Relaxed structures: Mg2Pt4AlSi3

One point defect at a time was put into Mg2Pt4AlSi3: Al-on-Mg antisite; Pt-on-Mg antisite; Pt vacancy (site 1 of 3). The perfect cell has 40 atoms. Its lattice was held, and the atoms relaxed.

A neutral Al-on-Mg antisite in Mg2Pt4AlSi3 (P-4m2), 40-atom cell, relaxed in r2SCAN:
40
Lattice="0 7.8239 0 -7.8239 0 0 3.9119 3.9119 10.7082" pbc="T T T"
Pt -3.912 3.904 0.037
Pt -3.912 7.831 0.037
Pt -5.874 5.868 0.08
Pt -1.95 5.868 0.08
Si -5.909 3.855 1.456
Si -1.915 3.855 1.456
Si -5.909 7.881 1.456
Si -1.915 7.881 1.456
Mg -3.912 1.956 2.733
Mg -3.912 5.868 2.653
Mg 0 5.868 2.669
Al 0 1.956 3.277
Pt -5.941 3.811 3.785
Pt -1.883 3.811 3.785
Pt -5.941 7.924 3.785
Pt -1.883 7.924 3.785
Al -5.873 5.868 5.243
Al -1.951 5.868 5.243
Si -3.912 3.906 5.276
Si -3.912 7.829 5.276
Si 0 3.908 5.445
Si 0 7.828 5.445
Al -1.966 9.78 5.464
Al 1.966 9.78 5.464
Pt -3.912 5.868 6.808
Pt 0 5.868 6.879
Pt -3.912 9.78 6.926
Pt 0 9.78 6.983
Mg -1.985 3.944 7.956
Mg 1.985 3.944 7.956
Mg -1.985 7.792 7.956
Mg 1.985 7.792 7.956
Si -3.912 5.868 9.134
Si 0 5.868 9.205
Si -3.912 9.78 9.238
Si 0 9.78 9.303
Pt -3.912 3.919 10.626
Pt -1.96 5.868 10.613
Pt 1.96 5.868 10.613
Pt -3.912 7.817 10.626

A neutral Al-on-Mg antisite in Mg2Pt4AlSi3 (P-4m2), 40-atom cell, relaxed in PBEsol:
40
Lattice="0 7.7871 0 -7.7871 0 0 3.8936 3.8936 10.7316" pbc="T T T"
Pt -3.894 3.885 0.053
Pt -5.847 5.84 0.09
Pt -1.94 5.84 0.09
Pt -3.894 7.796 0.053
Si -5.89 3.825 1.467
Si -1.897 3.825 1.467
Si -5.89 7.856 1.467
Si -1.897 7.856 1.467
Mg -3.894 1.947 2.733
Mg -3.894 5.84 2.652
Mg 0 5.84 2.679
Al 0 1.947 3.149
Pt -5.915 3.794 3.799
Pt -1.872 3.794 3.799
Pt -5.915 7.886 3.799
Pt -1.872 7.886 3.799
Si -3.894 3.884 5.29
Al -5.849 5.84 5.257
Al -1.938 5.84 5.257
Si -3.894 7.796 5.29
Si 0 3.884 5.453
Si 0 7.797 5.453
Al -1.946 9.734 5.472
Al 1.946 9.734 5.472
Pt -3.894 5.84 6.818
Pt 0 5.84 6.894
Pt -3.894 9.734 6.937
Pt 0 9.734 7.009
Mg -1.972 3.922 7.986
Mg 1.972 3.922 7.986
Mg -1.972 7.759 7.986
Mg 1.972 7.759 7.986
Si -3.894 5.84 9.147
Si 0 5.84 9.224
Si -3.894 9.734 9.257
Si 0 9.734 9.334
Pt -1.951 5.84 10.629
Pt 1.951 5.84 10.629
Pt -3.894 3.901 10.65
Pt -3.894 7.78 10.65

A neutral Pt-on-Mg antisite in Mg2Pt4AlSi3 (P-4m2), 40-atom cell, relaxed in r2SCAN:
40
Lattice="0 7.8239 0 -7.8239 0 0 3.9119 3.9119 10.7082" pbc="T T T"
Pt -3.912 3.908 0.159
Pt -5.878 5.868 0.225
Pt -1.946 5.868 0.225
Pt -3.912 7.827 0.159
Si -5.976 3.78 1.511
Si -1.848 3.78 1.511
Si -5.976 7.956 1.511
Si -1.848 7.956 1.511
Pt 0 1.956 2.247
Mg -3.912 5.868 2.612
Mg 0 5.868 2.729
Mg -3.912 1.956 2.813
Pt -5.975 3.826 3.834
Pt -1.848 3.826 3.834
Pt -5.975 7.91 3.834
Pt -1.848 7.91 3.834
Si -3.912 3.896 5.227
Si -3.912 7.84 5.227
Al -1.917 5.868 5.266
Al 1.917 5.868 5.266
Si 0 3.898 5.482
Si 0 7.838 5.482
Al -1.908 9.78 5.454
Al 1.908 9.78 5.454
Pt -3.912 5.868 6.747
Pt 0 5.868 6.939
Pt -3.912 9.78 6.907
Pt 0 9.78 7.063
Mg -1.972 3.943 7.97
Mg 1.972 3.943 7.97
Mg -1.972 7.793 7.97
Mg 1.972 7.793 7.97
Si -3.912 5.868 9.073
Si -3.912 9.78 9.232
Si 0 5.868 9.264
Si 0 9.78 9.413
Pt -3.912 3.909 10.536
Pt -3.912 7.827 10.536
Pt -1.966 5.868 10.584
Pt 1.966 5.868 10.584

A neutral Pt-on-Mg antisite in Mg2Pt4AlSi3 (P-4m2), 40-atom cell, relaxed in PBEsol:
40
Lattice="0 7.7871 0 -7.7871 0 0 3.8936 3.8936 10.7316" pbc="T T T"
Pt -3.894 3.885 0.173
Pt -5.853 5.84 0.222
Pt -1.934 5.84 0.222
Pt -3.894 7.796 0.173
Si -5.954 3.753 1.517
Si -1.833 3.753 1.517
Si -5.954 7.928 1.517
Si -1.833 7.928 1.517
Pt 0 1.947 2.263
Mg -3.894 5.84 2.611
Mg 0 5.84 2.72
Mg -3.894 1.947 2.801
Pt -5.959 3.797 3.84
Pt -1.828 3.797 3.84
Pt -5.959 7.884 3.84
Pt -1.828 7.884 3.84
Si -3.894 3.876 5.23
Si -3.894 7.805 5.23
Al -1.907 5.84 5.264
Al 1.907 5.84 5.264
Si 0 3.873 5.498
Si 0 7.808 5.498
Al -1.898 9.734 5.475
Al 1.898 9.734 5.475
Pt -3.894 5.84 6.758
Pt 0 5.84 6.947
Pt -3.894 9.734 6.925
Pt 0 9.734 7.091
Mg -1.961 3.92 7.997
Mg 1.961 3.92 7.997
Mg -1.961 7.76 7.997
Mg 1.961 7.76 7.997
Si -3.894 5.84 9.086
Si 0 5.84 9.275
Si -3.894 9.734 9.252
Si 0 9.734 9.442
Pt -3.894 3.894 10.568
Pt -1.958 5.84 10.594
Pt 1.958 5.84 10.594
Pt -3.894 7.787 10.568

A neutral Pt vacancy (site 1 of 3) in Mg2Pt4AlSi3 (P-4m2), 40-atom cell, relaxed in r2SCAN:
{"group": "I-4m2", "cell": {"a": 7.824, "c": 21.416}, "sites": [["Al", "8h", 0.2492, 0.2508, 0.75], ["Mg", "8i", 0, 0.2522, 0.6263], ["Mg", "8i", 0, 0.2573, 0.124], ["Pt", "2b", 0, 0, 0.5], ["Pt", "4f", 0, 0.5, 0.0029], ["Pt", "8g", 0.2461, 0.2461, 0], ["Pt", "8i", 0, 0.2479, 0.8244], ["Pt", "8i", 0, 0.2496, 0.3217], ["Si", "2c", 0, 0.5, 0.25], ["Si", "2d", 0, 0.5, 0.75], ["Si", "4e", 0, 0, 0.2503], ["Si", "8i", 0, 0.2439, 0.4311], ["Si", "8i", 0, 0.2455, 0.9348]]}

A neutral Pt vacancy (site 1 of 3) in Mg2Pt4AlSi3 (P-4m2), 40-atom cell, relaxed in PBEsol:
{"group": "I-4m2", "cell": {"a": 7.787, "c": 21.463}, "sites": [["Al", "8h", 0.2491, 0.2509, 0.75], ["Mg", "8i", 0, 0.2546, 0.625], ["Mg", "8i", 0, 0.2568, 0.1242], ["Pt", "2b", 0, 0, 0.5], ["Pt", "4f", 0, 0.5, 0.0012], ["Pt", "8g", 0.2465, 0.2465, 0], ["Pt", "8i", 0, 0.2477, 0.8242], ["Pt", "8i", 0, 0.2498, 0.3219], ["Si", "2c", 0, 0.5, 0.25], ["Si", "2d", 0, 0.5, 0.75], ["Si", "4e", 0, 0, 0.2505], ["Si", "8i", 0, 0.2399, 0.9347], ["Si", "8i", 0, 0.2453, 0.4313]]}
